Relaxed structures: TiNbSi4

Biaxial strain was applied to TiNbSi4 in the (001) plane. Positive strain is tensile. Indices refer to the conventional cell of the ordered crystal (Amm2). The atoms and the rest of the lattice relaxed, so that the only stress is the imposed one.

TiNbSi4 (Amm2), -1.5% biaxial strain in the (001) plane, relaxed in PBE (VASP):
{"group": "Amm2", "cell": {"a": 3.541, "b": 3.498, "c": 13.956}, "sites": [["Nb", "2a", 0, 0, 0.1076], ["Si", "2a", 0, 0, 0.4368], ["Si", "2a", 0, 0, 0.7541], ["Si", "2b", 0.5, 0, 0.2533], ["Si", "2b", 0.5, 0, 0.5531], ["Ti", "2b", 0.5, 0, 0.8951]]}

TiNbSi4 (Amm2), -3% biaxial strain in the (001) plane, relaxed in PBE (VASP):
{"group": "Amm2", "cell": {"a": 3.487, "b": 3.445, "c": 14.14}, "sites": [["Nb", "2a", 0, 0, 0.8913], ["Si", "2a", 0, 0, 0.2458], ["Si", "2a", 0, 0, 0.5627], ["Si", "2b", 0.5, 0, 0.4477], ["Si", "2b", 0.5, 0, 0.7467], ["Ti", "2b", 0.5, 0, 0.1057]]}

TiNbSi4 (Amm2), -4.5% biaxial strain in the (001) plane, relaxed in PBE (VASP):
{"group": "Amm2", "cell": {"a": 3.433, "b": 3.392, "c": 14.408}, "sites": [["Nb", "2a", 0, 0, 0.8895], ["Si", "2a", 0, 0, 0.2459], ["Si", "2a", 0, 0, 0.5616], ["Si", "2b", 0.5, 0, 0.4487], ["Si", "2b", 0.5, 0, 0.7467], ["Ti", "2b", 0.5, 0, 0.1075]]}

TiNbSi4 (Amm2), -4.5% biaxial strain in the (001) plane, other dimensions held, relaxed in PBE (VASP):
{"group": "Amm2", "cell": {"a": 3.433, "b": 3.392, "c": 13.793}, "sites": [["Nb", "2a", 0, 0, 0.8922], ["Si", "2a", 0, 0, 0.2451], ["Si", "2a", 0, 0, 0.5647], ["Si", "2b", 0.5, 0, 0.4476], ["Si", "2b", 0.5, 0, 0.7461], ["Ti", "2b", 0.5, 0, 0.1042]]}
